Relaxed structures: Cs2RhF6

In Cs2RhF6, a fraction x of the Cs atoms was replaced by K. Every composition used one cell of 9 atoms with 2 of these sites, and the atoms and the lattice relaxed.

Cs2RhF6 (P-3m1), spin-polarized, relaxed in r2SCAN (VASP):
{"group": "P-3m1", "cell": {"a": 6.196, "c": 4.975}, "sites": [["Cs", "2d", "1/3", "2/3", 0.7045], ["F", "6i", 0.1499, 0.2997, 0.214], ["Rh", "1a", 0, 0, 0]]}

CsKRhF6 (P3m1), spin-polarized, relaxed in PBEsol (Quantum ESPRESSO):
{"group": "P3m1", "cell": {"a": 5.948, "c": 5.094}, "sites": [["Cs", "1b", "1/3", "2/3", 0.6906], ["F", "3d", 0.1546, 0.3093, 0.2235], ["F", "3d", 0.3119, 0.156, 0.8042], ["K", "1c", "2/3", "1/3", 0.2133], ["Rh", "1a", 0, 0, 0.0127]]}

K2RhF6 (P-3m1), spin-polarized, relaxed in r2SCAN (VASP):
{"group": "P-3m1", "cell": {"a": 5.712, "c": 4.591}, "sites": [["F", "6i", 0.1624, 0.3249, 0.2304], ["K", "2d", "1/3", "2/3", 0.7136], ["Rh", "1a", 0, 0, 0]]}

K2RhF6 (P-3m1), spin-polarized, relaxed in PBEsol (Quantum ESPRESSO):
{"group": "P-3m1", "cell": {"a": 5.708, "c": 4.627}, "sites": [["F", "6i", 0.1624, 0.3247, 0.2281], ["K", "2d", "1/3", "2/3", 0.7149], ["Rh", "1a", 0, 0, 0]]}
